Relaxed structures: Hf5ZrN6

The amount of O in Hf5ZrN6 was varied, by putting it in place of one N atom (site 2 of 2) in cells of 36 and 12 atoms. In each cell the atoms and the lattice relaxed.

Hf5ZrN6 (C2/m), relaxed in MS2 (GPAW):
{"group": "C2/m", "cell": {"a": 5.534, "b": 9.59, "c": 5.531, "beta": 109.46}, "sites": [["Hf", "2d", 0, 0.5, 0.5], ["Hf", "4g", 0, 0.3337, 0], ["Hf", "4h", 0, 0.1656, 0.5], ["N", "4i", 0.2462, 0.5, 0.2524], ["N", "8j", 0.2466, 0.331, 0.747], ["Zr", "2a", 0, 0, 0]]}

O substituting for N (site 2 of 2) in Hf5ZrN6 (C2/m), 5.56% O, relaxed in PBEsol (VASP):
36
Lattice="-0.0055 -2.2558 6.7565 -6.7565 -2.2558 0.0055 -0.0059 -9.0057 0.0059" pbc="T T T"
Zr -0.01 -8.995 0.01
N -4.507 -6.763 0.023
Hf -2.246 -6.758 0.013
Hf -4.506 -4.507 0.023
Hf -0.01 -4.509 0.01
Hf -2.241 -2.25 0.019
Hf -4.523 -9.009 0.081
N -4.514 -9.012 2.236
Hf -4.501 -6.756 2.248
Hf -0.013 -6.758 2.246
Zr -2.249 -4.493 2.249
Hf -4.499 -2.259 2.175
Hf -0.019 -2.25 2.241
N -6.743 -11.261 2.32
Hf -2.255 -9.018 2.255
N -6.717 -6.761 2.266
N -2.261 -6.789 2.261
N -4.544 -4.499 2.281
N -2.271 -2.222 2.271
O -4.507 -11.31 4.507
N -2.236 -9.012 4.514
Hf -0.081 -9.009 4.523
Zr -4.499 -8.944 4.499
Hf -2.248 -6.756 4.501
N -0.023 -6.763 4.507
N -4.514 -6.73 4.514
Hf -4.521 -4.58 4.521
N -6.747 -4.506 4.473
N -2.281 -4.499 4.544
Hf -0.023 -4.507 4.506
Hf -2.175 -2.259 4.499
N -2.32 -11.261 6.743
N -2.266 -6.761 6.717
N -4.473 -4.506 6.747
N -6.758 -11.226 6.758
N -6.752 -6.8 6.752

O substituting for N (site 2 of 2) in Hf5ZrN6 (C2/m), 16.7% O, relaxed in PBEsol (VASP):
12
Lattice="2.254 4.5001 -2.254 2.2605 -4.5066 -2.2605 -4.5023 2.2533 -2.2418" pbc="T T T"
Hf 0.003 0.008 -4.451
N 2.224 -0.002 -4.505
N 0.003 2.251 -4.466
Zr 2.263 -4.434 -2.263
Hf 0 -2.263 -2.324
Hf 2.253 -0.076 -2.253
N 0.021 0.002 -2.277
O 2.266 2.203 -2.266
N -2.226 2.255 -2.263
N 2.25 -2.225 -2.25
Hf -2.178 -0.01 -2.242
Hf -0.052 2.261 -2.245

O substituting for N (site 2 of 2) in Hf5ZrN6 (C2/m), 16.7% O, relaxed in MS2 (GPAW):
12
Lattice="2.2628 4.5165 -2.2628 2.2698 -4.5234 -2.2698 -4.5213 2.2617 -2.2515" pbc="T T T"
Hf 0.005 0.006 -4.464
N 2.239 -0.003 -4.522
N 0 2.259 -4.491
Zr 2.272 -4.45 -2.272
Hf -0.002 -2.27 -2.338
N 2.259 -2.24 -2.259
Hf 2.263 -0.08 -2.263
N 0.027 0.002 -2.275
O 2.274 2.221 -2.274
N -2.246 2.264 -2.278
Hf -0.058 2.267 -2.256
Hf -2.183 -0.008 -2.25
